Relaxed structures: Fe2Ni7

Biaxial strain was applied to Fe2Ni7 in the (10-10) plane. Positive strain is tensile. The atoms and the rest of the lattice relaxed, so that the only stress is the imposed one.

Fe2Ni7 (P-62m), -2.4% biaxial strain in the (10-10) plane, spin-polarized, relaxed in r2SCAN (VASP):
{"group": "Amm2", "cell": {"a": 2.388, "b": 11.985, "c": 6.629}, "sites": [["Fe", "4d", 0, 0.1663, 0.5003], ["Ni", "2a", 0, 0, 0.6913], ["Ni", "2b", 0.5, 0, 0.0008], ["Ni", "2b", 0.5, 0, 0.3579], ["Ni", "4d", 0, 0.1539, 0.1521], ["Ni", "4e", 0.5, 0.1788, 0.8226]]}

Fe2Ni7 (P-62m), -2.4% biaxial strain in the (10-10) plane, spin-polarized, relaxed in PBEsol (VASP):
{"group": "Amm2", "cell": {"a": 2.369, "b": 11.904, "c": 6.584}, "sites": [["Fe", "4d", 0, 0.1663, 0.5002], ["Ni", "2a", 0, 0, 0.6913], ["Ni", "2b", 0.5, 0, 0.0011], ["Ni", "2b", 0.5, 0, 0.3595], ["Ni", "4d", 0, 0.1544, 0.1521], ["Ni", "4e", 0.5, 0.1796, 0.8219]]}

Fe2Ni7 (P-62m), -1.2% biaxial strain in the (10-10) plane, spin-polarized, relaxed in r2SCAN (VASP):
{"group": "Amm2", "cell": {"a": 2.417, "b": 11.874, "c": 6.71}, "sites": [["Fe", "4d", 0, 0.1665, 0.5002], ["Ni", "2a", 0, 0, 0.6925], ["Ni", "2b", 0.5, 0, 0.0004], ["Ni", "2b", 0.5, 0, 0.358], ["Ni", "4d", 0, 0.1535, 0.1525], ["Ni", "4e", 0.5, 0.1789, 0.8218]]}

Fe2Ni7 (P-62m), -1.2% biaxial strain in the (10-10) plane, spin-polarized, relaxed in PBEsol (VASP):
{"group": "Amm2", "cell": {"a": 2.398, "b": 11.796, "c": 6.665}, "sites": [["Fe", "4d", 0, 0.1665, 0.5001], ["Ni", "2a", 0, 0, 0.6922], ["Ni", "2b", 0.5, 0, 0.0006], ["Ni", "2b", 0.5, 0, 0.3597], ["Ni", "4d", 0, 0.1539, 0.1526], ["Ni", "4e", 0.5, 0.1797, 0.821]]}

Fe2Ni7 (P-62m), +1.2% biaxial strain in the (10-10) plane, spin-polarized, relaxed in r2SCAN (VASP):
{"group": "Amm2", "cell": {"a": 2.476, "b": 11.651, "c": 6.873}, "sites": [["Fe", "4d", 0, 0.1668, 0.4999], ["Ni", "2a", 0, 0, 0.6954], ["Ni", "2b", 0.5, 0, 0.3584], ["Ni", "2b", 0.5, 0, 0.9994], ["Ni", "4d", 0, 0.1524, 0.1537], ["Ni", "4e", 0.5, 0.1794, 0.8198]]}

Fe2Ni7 (P-62m), +1.2% biaxial strain in the (10-10) plane, spin-polarized, relaxed in PBEsol (VASP):
{"group": "Amm2", "cell": {"a": 2.456, "b": 11.57, "c": 6.827}, "sites": [["Fe", "4d", 0, 0.1669, 0.4999], ["Ni", "2a", 0, 0, 0.6943], ["Ni", "2b", 0.5, 0, 0.3601], ["Ni", "2b", 0.5, 0, 0.9993], ["Ni", "4d", 0, 0.1527, 0.1543], ["Ni", "4e", 0.5, 0.1802, 0.8189]]}

Fe2Ni7 (P-62m), +2.4% biaxial strain in the (10-10) plane, spin-polarized, relaxed in r2SCAN (VASP):
{"group": "Amm2", "cell": {"a": 2.505, "b": 11.53, "c": 6.955}, "sites": [["Fe", "4d", 0, 0.1671, 0.4998], ["Ni", "2a", 0, 0, 0.6969], ["Ni", "2b", 0.5, 0, 0.3589], ["Ni", "2b", 0.5, 0, 0.9986], ["Ni", "4d", 0, 0.1516, 0.1545], ["Ni", "4e", 0.5, 0.1799, 0.8185]]}

Fe2Ni7 (P-62m), +2.4% biaxial strain in the (10-10) plane, spin-polarized, relaxed in PBEsol (VASP):
{"group": "Amm2", "cell": {"a": 2.486, "b": 11.451, "c": 6.908}, "sites": [["Fe", "4d", 0, 0.1673, 0.4999], ["Ni", "2a", 0, 0, 0.6955], ["Ni", "2b", 0.5, 0, 0.3606], ["Ni", "2b", 0.5, 0, 0.9984], ["Ni", "4d", 0, 0.1518, 0.1554], ["Ni", "4e", 0.5, 0.1806, 0.8174]]}

Fe2Ni7 (P-62m), +2.4% biaxial strain in the (10-10) plane, other dimensions held, spin-polarized, relaxed in r2SCAN (VASP):
{"group": "Amm2", "cell": {"a": 2.505, "b": 11.764, "c": 6.955}, "sites": [["Fe", "4d", 0, 0.1669, 0.4998], ["Ni", "2a", 0, 0, 0.6959], ["Ni", "2b", 0.5, 0, 0.3587], ["Ni", "2b", 0.5, 0, 0.9994], ["Ni", "4d", 0, 0.1522, 0.1536], ["Ni", "4e", 0.5, 0.1795, 0.8196]]}

Fe2Ni7 (P-62m), +2.4% biaxial strain in the (10-10) plane, other dimensions held, spin-polarized, relaxed in PBEsol (VASP):
{"group": "Amm2", "cell": {"a": 2.486, "b": 11.684, "c": 6.908}, "sites": [["Fe", "4d", 0, 0.167, 0.4999], ["Ni", "2a", 0, 0, 0.6946], ["Ni", "2b", 0.5, 0, 0.3605], ["Ni", "2b", 0.5, 0, 0.9992], ["Ni", "4d", 0, 0.1526, 0.1544], ["Ni", "4e", 0.5, 0.1803, 0.8186]]}
